AgCrOF3 (P21)

The starting structure is that of LiVOF3 (P21), with V replaced by Cr, and Li replaced by Ag.

Method
VASP relaxed the atoms and the lattice in PBE+U, with PBE PAW potentials (O, F, Cr_pv, Ag), a 520 eV cutoff, Gaussian smearing of 0.05 eV, U = 3.7 eV on Cr d and 4×5×4 k-points along the computed cell's own vectors. r2SCAN was run once at that geometry, with no U, from the same starting spins. Its potential for Cr has the 3p shell in the core. The spins are collinear and spin–orbit coupling is left out, so no moment has an orbital part. An atom's moment is the part within a sphere round it, so the atoms' moments needn't add up to the cell's. In a test, such moments on V to Ni lay typically 0.2 to 0.4 μB from measured ordered moments. In a test, a search of spin orders like the one below ended with antiparallel spins for three in four known antiferromagnets, and with parallel ones for seven in eight ferromagnets.

Computing times, on virtual CPUs of a shared Intel Xeon server
Method | k-points | Work | Runs | Total CPU time
PBE+U (VASP) | 4×5×4 | 1 cell of 12 atoms, relaxed | 12 | 6.9 h
r2SCAN (VASP) | 4×5×4 | 1 cell of 12 atoms, fixed geometry | 1 | 43 min
A total includes any relaxation, mostly from another method's geometry, and further runs for band edges, spin states, other properties or references, whose cells and meshes can differ.

The atoms moved far, or the cell changed much in shape, as it relaxed. So its bonds may not be those of the starting structure. In a metal, r2SCAN tends to overstate moments. The PBE+U formation energy is against the pure elements, each relaxed by the same method but with no U on Cr. It includes the fitted corrections of Wang et al. (2021) that the Materials Project uses: −0.687 eV for each O, −0.462 eV for each F and −1.999 eV for each Cr. In a test on known compounds, such values lay typically 0.05 eV per atom from measured enthalpies, and over 0.18 in one case of ten. It doesn't show whether the crystal is stable against other compounds.

Structure
The crystal is monoclinic, P21 (No. 4), with a = 5.513 Å, b = 4.888 Å, c = 6.093 Å, β = 104.8°. These and the sites are of the conventional cell, and the computed one has 12 atoms.

Element | Site | Position | Spin moment in PBE+U (μB) | Spin moment in r2SCAN (μB)
O | 2a | 0.5200, 0.8107, 0.1160 | −0.38 | −0.34
F | 2a | 0.8505, 0.2070, 0.2992 | −0.04 | −0.02
F | 2a | 0.0147, 0.7774, 0.1031 | −0.02 | 0.00
F | 2a | 0.3574, 0.3852, 0.3008 | −0.01 | 0.00
Cr | 2a | 0.2710, 0.5456, 0.0040 | 2.72 | 2.58
Ag | 2a | 0.2299, 0.1428, 0.5757 | −0.27 | −0.24

Results
Property | Method and value
Net spin moment of the 12-atom cell | PBE+U gives 4.00 μB, r2SCAN gives 4.00 μB
Formation energy | PBE+U gives −2.083 eV/atom
Volume | PBE+U gives 13.23 Å³ per atom

In PBE+U the state given has antiparallel spins that don't cancel, and no gap or one of under 0.1 eV. Its spins started with sizes of 4 μB on Cr. The crystal was first relaxed from a start with parallel spins, and two other patterns of signs were then tried at that geometry. The first state is the one given. The nearest other had antiparallel spins that cancel, and lay 2 meV per atom of Cr above it. So small a difference leaves the true order open. The relaxation kept the symmetry of the atoms and their starting spins. Any distortions of under 0.02 Å were then averaged out.